Trigonal Na2B2MnO6 from first principles

The starting structure is that of Na2MgC2O6 (R-3), with Mg replaced by Mn, and C replaced by B.

VASP relaxed the atoms and the lattice in PBE+U, with PBE PAW potentials (B, O, Na_pv, Mn_pv), a 520 eV cutoff, Gaussian smearing of 0.05 eV, U = 3.9 eV on Mn d and 6×6×6 k-points along the computed cell's own vectors. r2SCAN was run once at that geometry, with no U, from the same starting spins. The spins are collinear and spin–orbit coupling is left out, so no moment has an orbital part. An atom's moment is the part within a sphere round it, so the atoms' moments needn't add up to the cell's. In a test, such moments on V to Ni lay typically 0.2 to 0.4 μB from measured ordered moments. In a test, a search of spin orders like the one below ended with antiparallel spins for three in four known antiferromagnets, and with parallel ones for seven in eight ferromagnets.

Computing times, on virtual CPUs of a shared Intel Xeon server
Method | k-points | Work | Runs | Total CPU time
PBE+U (VASP) | 6×6×6 | 1 cell of 11 atoms, relaxed | 6 | 71 min
r2SCAN (VASP) | 6×6×6 | 1 cell of 11 atoms, fixed geometry | 1 | 9.5 min
A total includes any relaxation, mostly from another method's geometry, and further runs for band edges, spin states, other properties or references, whose cells and meshes can differ.

The PBE+U formation energy is against the pure elements, each relaxed by the same method but with no U on Mn. It includes the fitted corrections of Wang et al. (2021) that the Materials Project uses: −0.687 eV for each O and −1.668 eV for each Mn. In a test on known compounds, such values lay typically 0.05 eV per atom from measured enthalpies, and over 0.18 in one case of ten. It doesn't show whether the crystal is stable against other compounds.

Property | Method and value
Net spin moment of the 11-atom cell | PBE+U gives 3.00 μB, r2SCAN gives 2.99 μB
Formation energy | PBE+U gives −2.386 eV/atom
Volume | PBE+U gives 10.23 Å³ per atom

In PBE+U the state given has parallel spins, and a gap at the computed k-points. Its spins started with sizes of 5 μB on Mn. The crystal was first relaxed from a start with parallel spins, and two other patterns of signs were then tried at that geometry. The first state is the one given. The nearest other had antiparallel spins that cancel, and lay within 1 meV per atom of Mn of it, above or below. So small a difference leaves the true order open. The relaxation kept the symmetry of the atoms and their starting spins. Any distortions of under 0.02 Å were then averaged out.

The crystal is trigonal (R-3). Its 11-atom cell in POSCAR format:
Na2B2MnO6
1.0
-2.45 4.2436 0
2.45 4.2436 0
-2.45 -1.4145 -5.4099
B O Na Mn
2 6 2 1
Direct
0.3992 0.2016 0.8024
0.6008 0.7984 0.1976
0.2848 0.0507 0.2125
0.6644 0.4973 0.2125
0.8382 0.8769 0.2125
0.7152 0.9493 0.7875
0.1618 0.1231 0.7875
0.3356 0.5027 0.7875
0.806 0.388 0.5821
0.194 0.612 0.4179
0 0 0

Spin moments in μB, in the same order of atoms:
PBE+U: 0.01 0.01 −0.04 −0.04 −0.04 −0.04 −0.04 −0.04 0.00 0.00 3.20
r2SCAN: 0.01 0.01 −0.01 −0.01 −0.01 −0.01 −0.01 −0.01 0.00 0.00 2.94